Relaxed structures: Ba3IrO6

In Ba3IrO6, every Ir atom was replaced by Co or Rh. Each began in the structure of Ba3IrO6, and the atoms and the lattice relaxed within its symmetry.

Ba3IrO6 (C2/m), spin-polarized, not the ground state, relaxed in optPBE-vdW (VASP):
{"group": "C2/m", "cell": {"a": 10.577, "b": 6.133, "c": 6.376, "beta": 123.42}, "sites": [["Ba", "2a", 0, 0, 0], ["Ba", "4i", 0.2417, 0, 0.7265], ["Ir", "2d", 0, 0.5, 0.5], ["O", "4i", 0.2088, 0.5, 0.8008], ["O", "8j", 0.056, 0.274, 0.3454]]}

Ba3IrO6 (C2/m), spin-polarized, not the ground state, relaxed in HSE12s (our DFT code):
{"group": "C2/m", "cell": {"a": 10.431, "b": 6.049, "c": 6.267, "beta": 123.4}, "sites": [["Ba", "2a", 0, 0, 0], ["Ba", "4i", 0.2416, 0, 0.7261], ["Ir", "2d", 0, 0.5, 0.5], ["O", "4i", 0.2056, 0.5, 0.794], ["O", "8j", 0.0542, 0.2774, 0.3465]]}

Ba3CoO6 (C2/m), spin-polarized, relaxed in PBEsol (our DFT code):
{"group": "C2/m", "cell": {"a": 10.121, "b": 5.822, "c": 6.199, "beta": 122.79}, "sites": [["Ba", "2a", 0, 0, 0], ["Ba", "4i", 0.2365, 0, 0.7233], ["Co", "2d", 0, 0.5, 0.5], ["O", "4i", 0.206, 0.5, 0.7735], ["O", "8j", 0.0456, 0.2772, 0.3398]]}

Ba3CoO6 (C2/m), spin-polarized, relaxed in optPBE-vdW (VASP):
{"group": "C2/m", "cell": {"a": 10.344, "b": 5.944, "c": 6.292, "beta": 123.16}, "sites": [["Ba", "2a", 0, 0, 0], ["Ba", "4i", 0.2379, 0, 0.726], ["Co", "2d", 0, 0.5, 0.5], ["O", "4i", 0.2065, 0.5, 0.7782], ["O", "8j", 0.0459, 0.278, 0.3398]]}

Ba3CoO6 (C2/m), spin-polarized, relaxed in HSE06 (our DFT code):
{"group": "C2/m", "cell": {"a": 10.211, "b": 5.917, "c": 6.26, "beta": 122.88}, "sites": [["Ba", "2a", 0, 0, 0], ["Ba", "4i", 0.2353, 0, 0.7173], ["Co", "2d", 0, 0.5, 0.5], ["O", "4i", 0.2018, 0.5, 0.7654], ["O", "8j", 0.0449, 0.2798, 0.3396]]}

Ba3CoO6 (C2/m), spin-polarized, relaxed in HSE12s (our DFT code):
{"group": "C2/m", "cell": {"a": 10.177, "b": 5.869, "c": 6.249, "beta": 122.24}, "sites": [["Ba", "2a", 0, 0, 0], ["Ba", "4i", 0.234, 0, 0.7144], ["Co", "2d", 0, 0.5, 0.5], ["O", "4i", 0.2023, 0.5, 0.7658], ["O", "8j", 0.0447, 0.2784, 0.3401]]}

Ba3RhO6 (C2/m), spin-polarized, not the ground state, relaxed in PBEsol (our DFT code):
{"group": "C2/m", "cell": {"a": 10.3, "b": 5.977, "c": 6.28, "beta": 122.82}, "sites": [["Ba", "2a", 0, 0, 0], ["Ba", "4i", 0.2394, 0, 0.723], ["O", "4i", 0.2072, 0.5, 0.7969], ["O", "8j", 0.0572, 0.2726, 0.3471], ["Rh", "2d", 0, 0.5, 0.5]]}

Ba3RhO6 (C2/m), spin-polarized, not the ground state, relaxed in optPBE-vdW (VASP):
{"group": "C2/m", "cell": {"a": 10.511, "b": 6.094, "c": 6.371, "beta": 123.17}, "sites": [["Ba", "2a", 0, 0, 0], ["Ba", "4i", 0.2407, 0, 0.725], ["O", "4i", 0.2079, 0.5, 0.7986], ["O", "8j", 0.0563, 0.2734, 0.3459], ["Rh", "2d", 0, 0.5, 0.5]]}

Ba3RhO6 (C2/m), spin-polarized, not the ground state, relaxed in HSE06 (our DFT code):
{"group": "C2/m", "cell": {"a": 10.385, "b": 6.043, "c": 6.288, "beta": 123.04}, "sites": [["Ba", "2a", 0, 0, 0], ["Ba", "4i", 0.2403, 0, 0.7215], ["O", "4i", 0.2042, 0.5, 0.7906], ["O", "8j", 0.0548, 0.2758, 0.3461], ["Rh", "2d", 0, 0.5, 0.5]]}

Ba3RhO6 (C2/m), spin-polarized, not the ground state, relaxed in HSE12s (our DFT code):
{"group": "C2/m", "cell": {"a": 10.349, "b": 6.021, "c": 6.264, "beta": 123.14}, "sites": [["Ba", "2a", 0, 0, 0], ["Ba", "4i", 0.2404, 0, 0.7222], ["O", "4i", 0.2033, 0.5, 0.789], ["O", "8j", 0.0543, 0.2764, 0.3462], ["Rh", "2d", 0, 0.5, 0.5]]}

Ba3CoO6 (C2/m), held on the lattice of Ba3IrO6, spin-polarized, relaxed in r2SCAN (our DFT code):
{"group": "C2/m", "cell": {"a": 10.49, "b": 6.074, "c": 6.325, "beta": 123.43}, "sites": [["Ba", "2a", 0, 0, 0], ["Ba", "4i", 0.2376, 0, 0.7145], ["Co", "2d", 0, 0.5, 0.5], ["O", "4i", 0.1971, 0.5, 0.7546], ["O", "8j", 0.041, 0.2787, 0.3329]]}

Ba3CoO6 (C2/m), held on the lattice of Ba3IrO6, spin-polarized, relaxed in PBEsol (our DFT code):
{"group": "C2/m", "cell": {"a": 10.369, "b": 6.018, "c": 6.28, "beta": 123.12}, "sites": [["Ba", "2a", 0, 0, 0], ["Ba", "4i", 0.2367, 0, 0.7124], ["Co", "2d", 0, 0.5, 0.5], ["O", "4i", 0.2, 0.5, 0.7606], ["O", "8j", 0.0434, 0.2783, 0.3355]]}

Ba3CoO6 (C2/m), held on the lattice of Ba3IrO6, spin-polarized, relaxed in optPBE-vdW (VASP):
{"group": "C2/m", "cell": {"a": 10.577, "b": 6.133, "c": 6.376, "beta": 123.42}, "sites": [["Ba", "2a", 0, 0, 0], ["Ba", "4i", 0.2385, 0, 0.7167], ["Co", "2d", 0, 0.5, 0.5], ["O", "4i", 0.199, 0.5, 0.7662], ["O", "8j", 0.0453, 0.2778, 0.3364]]}

Ba3CoO6 (C2/m), held on the lattice of Ba3IrO6, spin-polarized, relaxed in HSE06 (our DFT code):
{"group": "C2/m", "cell": {"a": 10.463, "b": 6.073, "c": 6.29, "beta": 123.34}, "sites": [["Ba", "2a", 0, 0, 0], ["Ba", "4i", 0.2374, 0, 0.7157], ["Co", "2d", 0, 0.5, 0.5], ["O", "4i", 0.2, 0.5, 0.7646], ["O", "8j", 0.0444, 0.2827, 0.339]]}

Ba3CoO6 (C2/m), held on the lattice of Ba3IrO6, spin-polarized, relaxed in HSE12s (our DFT code):
{"group": "C2/m", "cell": {"a": 10.43, "b": 6.049, "c": 6.267, "beta": 123.39}, "sites": [["Ba", "2a", 0, 0, 0], ["Ba", "4i", 0.2379, 0, 0.7172], ["Co", "2d", 0, 0.5, 0.5], ["O", "4i", 0.2002, 0.5, 0.7655], ["O", "8j", 0.0446, 0.2822, 0.3384]]}
